Relaxed structures: HMnO2

The crystal structure of HMnO2 was changed from P21/c to Pnma, Pmc21 or I4/m. The composition was held, and the atoms and the lattice relaxed within each structure's symmetry.

HMnO2 (P21/c), spin-polarized, not the ground state, relaxed in PBEsol (VASP):
{"group": "P2_1/c", "cell": {"a": 5.252, "b": 5.125, "c": 5.258, "beta": 112.77}, "sites": [["H", "4e", 0.2281, 0.0187, 0.264], ["Mn", "4e", 0.2598, 0.5097, 0.2524], ["O", "4e", 0.1287, 0.1297, 0.3681], ["O", "4e", 0.3732, 0.6347, 0.6236]]}

HMnO2 (Pnma), started as Pnma, spin-polarized, not the ground state, relaxed in PBEsol (VASP):
{"group": "Pnma", "cell": {"a": 10.559, "b": 2.882, "c": 4.524}, "sites": [["H", "4c", 0.1106, 0.25, 0.0973], ["Mn", "4c", 0.138, 0.75, 0.5621], ["O", "4c", 0.0717, 0.25, 0.3096], ["O", "4c", 0.1863, 0.25, 0.8144]]}

HMnO2 (Pnma), started as Pnma, spin-polarized, not the ground state, relaxed in r2SCAN (VASP):
{"group": "Pnma", "cell": {"a": 10.605, "b": 2.897, "c": 4.557}, "sites": [["H", "4c", 0.1054, 0.25, 0.1012], ["Mn", "4c", 0.1398, 0.75, 0.5544], ["O", "4c", 0.0694, 0.25, 0.3059], ["O", "4c", 0.1885, 0.25, 0.8031]]}

HMnO2 (I4/m), spin-polarized, relaxed in PBEsol (VASP):
{"group": "I4/m", "cell": {"a": 10.818, "c": 2.908}, "sites": [["H", "8h", 0.0698, 0.1828, 0], ["Mn", "8h", 0.1483, 0.6498, 0], ["O", "8h", 0.0381, 0.6689, 0.5], ["O", "8h", 0.1516, 0.2217, 0]]}

HMnO2 (I4/m), spin-polarized, relaxed in r2SCAN (VASP):
{"group": "I4/m", "cell": {"a": 10.978, "c": 2.899}, "sites": [["H", "8h", 0.0706, 0.1849, 0], ["Mn", "8h", 0.1486, 0.3509, 0.5], ["O", "8h", 0.0405, 0.6702, 0.5], ["O", "8h", 0.1499, 0.2235, 0]]}
